Relaxed structures: HgAlGaS4

Shear strain was applied to HgAlGaS4 between [010] and [100]. The strain is the decrease of the right angle between them, in hundredths of a radian. Indices refer to the conventional cell of the ordered crystal (P2). On the tetragonal axes of the simpler crystal in which Al and Ga aren't told apart, [010] is of the type <001> and [100] is of the type <100>. Only the atoms relaxed in the strained cells.

HgAlGaS4 (P2), relaxed in PBEsol (VASP):
{"group": "P2", "cell": {"a": 5.509, "b": 10.216, "c": 5.513, "beta": 90.0}, "sites": [["Al", "1a", 0, 0.4994, 0], ["Al", "1b", 0, 0.2496, 0.5], ["Ga", "1c", 0.5, 0.7506, 0], ["Ga", "1d", 0.5, 0.0005, 0.5], ["Hg", "1a", 0, 0.0011, 0], ["Hg", "1d", 0.5, 0.4991, 0.5], ["S", "2e", 0.2267, 0.6367, 0.7699], ["S", "2e", 0.2274, 0.3619, 0.2281], ["S", "2e", 0.2663, 0.8618, 0.2735], ["S", "2e", 0.2722, 0.1396, 0.731]]}

HgAlGaS4 (P2), +1.5% shear strain between [010] and [100], relaxed in PBEsol (VASP):
14
Lattice="0.0413 5.5093 -0.0002 0 0.0003 5.5127 10.2165 0.0766 0" pbc="T T T"
Al 5.102 0.046 0.004
Ga 7.689 2.812 0.002
Hg 0.053 5.495 0.019
S 6.519 1.297 1.258
S 3.743 4.289 1.255
S 1.432 1.509 1.473
S 8.821 4.114 1.506
Ga 0.026 2.761 2.761
Hg 5.12 2.779 2.775
Al 2.591 5.527 2.757
S 8.829 1.538 4.003
S 1.461 4.02 4.02
S 6.531 4.308 4.234
S 3.692 1.285 4.252

HgAlGaS4 (P2), +3% shear strain between [010] and [100], relaxed in PBEsol (VASP):
14
Lattice="0.0826 5.5093 -0.0002 0 0.0003 5.5127 10.2165 0.1532 0" pbc="T T T"
Al 5.102 0.092 0.007
Ga 7.71 2.87 0.003
Hg 0.094 5.48 0.04
S 6.533 1.346 1.248
S 3.79 4.321 1.252
S 1.438 1.519 1.463
S 8.837 4.184 1.505
Ga 0.047 2.768 2.766
Hg 5.14 2.802 2.794
Al 2.633 5.546 2.757
S 8.856 1.609 4.002
S 1.495 4.031 4.009
S 3.688 1.317 4.249
S 6.557 4.355 4.224

HgAlGaS4 (P2), +4.5% shear strain between [010] and [100], relaxed in PBEsol (VASP):
14
Lattice="0.124 5.5093 -0.0002 0 0.0003 5.5127 10.2165 0.2299 0" pbc="T T T"
Al 5.102 0.137 0.011
Ga 7.731 2.928 0.004
Hg 0.134 5.465 0.061
S 6.546 1.396 1.237
S 3.838 4.354 1.249
S 1.443 1.527 1.453
S 8.854 4.255 1.503
Ga 0.068 2.774 2.771
Hg 5.16 2.826 2.813
Al 2.675 5.564 2.757
S 8.882 1.68 4.001
S 1.529 4.043 3.999
S 3.684 1.349 4.246
S 6.583 4.402 4.214
